Relaxed structures: Hg2Zn4Se5Te

The amount of Tl in Hg2Zn4Se5Te was varied, by putting it in place of one Hg atom (next to 4 Se) in cells of 36 and 24 atoms. In each cell the atoms and the lattice relaxed.

Hg2Zn4Se5Te (P3m1), relaxed in PBEsol (VASP):
{"group": "P3m1", "cell": {"a": 4.123, "c": 20.657}, "sites": [["Hg", "1c", "2/3", "1/3", 0.5099], ["Hg", "1c", "2/3", "1/3", 0.8428], ["Se", "1b", "1/3", "2/3", 0.1248], ["Se", "1b", "1/3", "2/3", 0.7894], ["Se", "1c", "2/3", "1/3", 0.28], ["Se", "1c", "2/3", "1/3", 0.6358], ["Se", "1c", "2/3", "1/3", 0.97], ["Te", "1b", "1/3", "2/3", 0.4431], ["Zn", "1b", "1/3", "2/3", 0.006], ["Zn", "1b", "1/3", "2/3", 0.3158], ["Zn", "1b", "1/3", "2/3", 0.6713], ["Zn", "1c", "2/3", "1/3", 0.1612]]}

Tl substituting for Hg (next to 4 Se) in Hg2Zn4Se5Te (P3m1), 16.7% Tl, spin-polarized, relaxed in r2SCAN (VASP):
{"group": "P31m", "cell": {"a": 7.188, "c": 20.982}, "sites": [["Hg", "1a", 0, 0, 0.5122], ["Hg", "2b", "1/3", "2/3", 0.5059], ["Hg", "2b", "1/3", "2/3", 0.845], ["Se", "1a", 0, 0, 0.2789], ["Se", "1a", 0, 0, 0.6366], ["Se", "1a", 0, 0, 0.9797], ["Se", "2b", "1/3", "2/3", 0.2812], ["Se", "2b", "1/3", "2/3", 0.6313], ["Se", "2b", "1/3", "2/3", 0.9711], ["Se", "3c", 0, 0.6503, 0.7847], ["Se", "3c", 0, 0.6637, 0.127], ["Te", "3c", 0, 0.6718, 0.442], ["Tl", "1a", 0, 0, 0.8415], ["Zn", "1a", 0, 0, 0.1612], ["Zn", "2b", "1/3", "2/3", 0.1641], ["Zn", "3c", 0, 0.6609, 0.668], ["Zn", "3c", 0, 0.6652, 0.0097], ["Zn", "3c", 0, 0.6684, 0.3161]]}

Tl substituting for Hg (next to 4 Se) in Hg2Zn4Se5Te (P3m1), 16.7% Tl, spin-polarized, relaxed in PBEsol (VASP):
{"group": "P31m", "cell": {"a": 7.133, "c": 20.891}, "sites": [["Hg", "1a", 0, 0, 0.5143], ["Hg", "2b", "1/3", "2/3", 0.5057], ["Hg", "2b", "1/3", "2/3", 0.8445], ["Se", "1a", 0, 0, 0.2783], ["Se", "1a", 0, 0, 0.6375], ["Se", "1a", 0, 0, 0.9811], ["Se", "2b", "1/3", "2/3", 0.2817], ["Se", "2b", "1/3", "2/3", 0.6305], ["Se", "2b", "1/3", "2/3", 0.9705], ["Se", "3c", 0, 0.6502, 0.7846], ["Se", "3c", 0, 0.6628, 0.1271], ["Te", "3c", 0, 0.6742, 0.442], ["Tl", "1a", 0, 0, 0.843], ["Zn", "1a", 0, 0, 0.1598], ["Zn", "2b", "1/3", "2/3", 0.1642], ["Zn", "3c", 0, 0.6593, 0.6683], ["Zn", "3c", 0, 0.6639, 0.0095], ["Zn", "3c", 0, 0.6692, 0.3158]]}

Tl substituting for Hg (next to 4 Se) in Hg2Zn4Se5Te (P3m1), 25% Tl, spin-polarized, relaxed in r2SCAN (VASP):
24
Lattice="4.1333 0 0 -2.0667 3.5796 0 0 0 42.5672" pbc="T T T"
Zn 0 2.386 0.082
Se 0 2.386 2.542
Zn 2.067 1.193 3.313
Se 2.067 1.193 5.77
Zn 0 2.386 6.532
Te 0 2.386 9.166
Hg 2.067 1.193 10.602
Se 2.067 1.193 13.188
Zn 0 2.386 13.963
Se 0 2.386 16.371
Tl 2.067 1.193 17.912
Se 2.067 1.193 21.031
Zn 0 2.386 21.748
Se 0 2.386 24.256
Zn 2.067 1.193 24.973
Se 2.067 1.193 27.481
Zn 0 2.386 28.197
Te 0 2.386 30.886
Hg 2.067 1.193 32.297
Se 2.067 1.193 34.921
Zn 0 2.386 35.673
Se 0 2.386 38.119
Hg 2.067 1.193 39.25
Se 2.067 1.193 41.892

Tl substituting for Hg (next to 4 Se) in Hg2Zn4Se5Te (P3m1), 25% Tl, spin-polarized, relaxed in PBEsol (VASP):
24
Lattice="4.1112 0 0 -2.0556 3.5604 0 0 0 42.2012" pbc="T T T"
Zn 0 2.374 0.07
Se 0 2.374 2.524
Zn 2.056 1.187 3.283
Se 2.056 1.187 5.737
Zn 0 2.374 6.484
Te 0 2.374 9.114
Hg 2.056 1.187 10.531
Se 2.056 1.187 13.11
Zn 0 2.374 13.87
Se 0 2.374 16.278
Tl 2.056 1.187 17.786
Se 2.056 1.187 20.822
Zn 0 2.374 21.551
Se 0 2.374 24.033
Zn 2.056 1.187 24.75
Se 2.056 1.187 27.234
Zn 0 2.374 27.948
Te 0 2.374 30.606
Hg 2.056 1.187 32.002
Se 2.056 1.187 34.601
Zn 0 2.374 35.34
Se 0 2.374 37.778
Hg 2.056 1.187 38.893
Se 2.056 1.187 41.521
